Relaxed structures: TiMoS2Te2

In TiMoS2Te2, one S atom in 8 (next to 3 Mo) was replaced by P, Cl or Sb. All runs used one cell of 24 atoms, in which the atoms and the lattice relaxed.

TiMoS2Te2 (P3m1), relaxed in r2SCAN+D3(BJ) (VASP):
{"group": "P3m1", "cell": {"a": 3.433, "c": 13.033}, "sites": [["Mo", "1b", "1/3", "2/3", 0.2403], ["S", "1a", 0, 0, 0.1306], ["S", "1b", "1/3", "2/3", 0.6299], ["Te", "1a", 0, 0, 0.3834], ["Te", "1b", "1/3", "2/3", 0.8826], ["Ti", "1a", 0, 0, 0.7333]]}

TiMoS2Te2 (P3m1), relaxed in rev-vdW-DF2 (Quantum ESPRESSO):
{"group": "P3m1", "cell": {"a": 3.425, "c": 13.077}, "sites": [["Mo", "1c", "2/3", "1/3", 0.2402], ["S", "1a", 0, 0, 0.1301], ["S", "1c", "2/3", "1/3", 0.628], ["Te", "1a", 0, 0, 0.3855], ["Te", "1c", "2/3", "1/3", 0.884], ["Ti", "1a", 0, 0, 0.7322]]}

P substituting for S (next to 3 Mo) in TiMoS2Te2 (P3m1), 1 in 8, relaxed in r2SCAN+D3(BJ) (VASP):
{"group": "P3m1", "cell": {"a": 6.899, "c": 12.876}, "sites": [["Mo", "1b", "1/3", "2/3", 0.7628], ["Mo", "3d", 0.3339, 0.167, 0.7625], ["P", "1a", 0, 0, 0.8683], ["S", "1b", "1/3", "2/3", 0.3691], ["S", "3d", 0.3336, 0.1668, 0.3693], ["S", "3d", 0.5003, 0.0006, 0.8713], ["Te", "1a", 0, 0, 0.6184], ["Te", "1b", "1/3", "2/3", 0.1148], ["Te", "3d", 0.0021, 0.5011, 0.6171], ["Te", "3d", 0.3324, 0.1662, 0.1146], ["Ti", "1a", 0, 0, 0.2659], ["Ti", "3d", 0.0001, 0.5, 0.2654]]}

P substituting for S (next to 3 Mo) in TiMoS2Te2 (P3m1), 1 in 8, relaxed in rev-vdW-DF2 (Quantum ESPRESSO):
{"group": "P3m1", "cell": {"a": 6.886, "c": 12.917}, "sites": [["Mo", "1b", "1/3", "2/3", 0.7627], ["Mo", "3d", 0.3343, 0.1671, 0.7626], ["P", "1a", 0, 0, 0.8704], ["S", "1b", "1/3", "2/3", 0.3708], ["S", "3d", 0.3336, 0.1668, 0.3709], ["S", "3d", 0.5002, 0.0005, 0.872], ["Te", "1a", 0, 0, 0.6164], ["Te", "1b", "1/3", "2/3", 0.1134], ["Te", "3d", 0.0019, 0.5009, 0.6148], ["Te", "3d", 0.3324, 0.1662, 0.1131], ["Ti", "1a", 0, 0, 0.2667], ["Ti", "3d", 0, 0.5, 0.2664]]}

Cl substituting for S (next to 3 Mo) in TiMoS2Te2 (P3m1), 1 in 8, relaxed in r2SCAN+D3(BJ) (VASP):
{"group": "P3m1", "cell": {"a": 6.883, "c": 13.014}, "sites": [["Cl", "1a", 0, 0, 0.874], ["Mo", "1b", "1/3", "2/3", 0.7551], ["Mo", "3d", 0.343, 0.1715, 0.7575], ["S", "1b", "1/3", "2/3", 0.3728], ["S", "3d", 0.0009, 0.5004, 0.866], ["S", "3d", 0.3333, 0.1667, 0.3725], ["Te", "1a", 0, 0, 0.6181], ["Te", "1b", "1/3", "2/3", 0.1199], ["Te", "3d", 0.3336, 0.1668, 0.1201], ["Te", "3d", 0.5011, 0.0023, 0.6125], ["Ti", "1a", 0, 0, 0.2686], ["Ti", "3d", 0.0002, 0.5001, 0.2685]]}

Cl substituting for S (next to 3 Mo) in TiMoS2Te2 (P3m1), 1 in 8, relaxed in rev-vdW-DF2 (Quantum ESPRESSO):
{"group": "P3m1", "cell": {"a": 6.87, "c": 13.024}, "sites": [["Cl", "1a", 0, 0, 0.8728], ["Mo", "1b", "1/3", "2/3", 0.7543], ["Mo", "3d", 0.3417, 0.1709, 0.7565], ["S", "1b", "1/3", "2/3", 0.3759], ["S", "3d", 0.0009, 0.5005, 0.8661], ["S", "3d", 0.3335, 0.1668, 0.3756], ["Te", "1a", 0, 0, 0.6137], ["Te", "1b", "1/3", "2/3", 0.1196], ["Te", "3d", 0.3334, 0.1667, 0.1199], ["Te", "3d", 0.5009, 0.0017, 0.6088], ["Ti", "1a", 0, 0, 0.2711], ["Ti", "3d", 0.0002, 0.5001, 0.2706]]}

Sb substituting for S (next to 3 Mo) in TiMoS2Te2 (P3m1), 1 in 8, relaxed in r2SCAN+D3(BJ) (VASP):
{"group": "P3m1", "cell": {"a": 6.944, "c": 12.98}, "sites": [["Mo", "1b", "1/3", "2/3", 0.7591], ["Mo", "3d", 0.3466, 0.1733, 0.7584], ["S", "1b", "1/3", "2/3", 0.3685], ["S", "3d", 0.3329, 0.1664, 0.3681], ["S", "3d", 0.5001, 0.0002, 0.8664], ["Sb", "1a", 0, 0, 0.8944], ["Te", "1a", 0, 0, 0.6244], ["Te", "1b", "1/3", "2/3", 0.1167], ["Te", "3d", 0.0031, 0.5015, 0.6135], ["Te", "3d", 0.3345, 0.1672, 0.1175], ["Ti", "1a", 0, 0, 0.2658], ["Ti", "3d", 0.0006, 0.5003, 0.2664]]}

Sb substituting for S (next to 3 Mo) in TiMoS2Te2 (P3m1), 1 in 8, relaxed in rev-vdW-DF2 (Quantum ESPRESSO):
{"group": "P3m1", "cell": {"a": 6.944, "c": 13.023}, "sites": [["Mo", "1b", "1/3", "2/3", 0.7588], ["Mo", "3d", 0.3466, 0.1733, 0.7582], ["S", "1b", "1/3", "2/3", 0.3702], ["S", "3d", 0.3329, 0.1664, 0.3694], ["S", "3d", 0.5, 0, 0.8665], ["Sb", "1a", 0, 0, 0.8953], ["Te", "1a", 0, 0, 0.6223], ["Te", "1b", "1/3", "2/3", 0.1164], ["Te", "3d", 0.0028, 0.5014, 0.6112], ["Te", "3d", 0.3348, 0.1674, 0.1172], ["Ti", "1a", 0, 0, 0.2666], ["Ti", "3d", 0.0009, 0.5005, 0.2676]]}
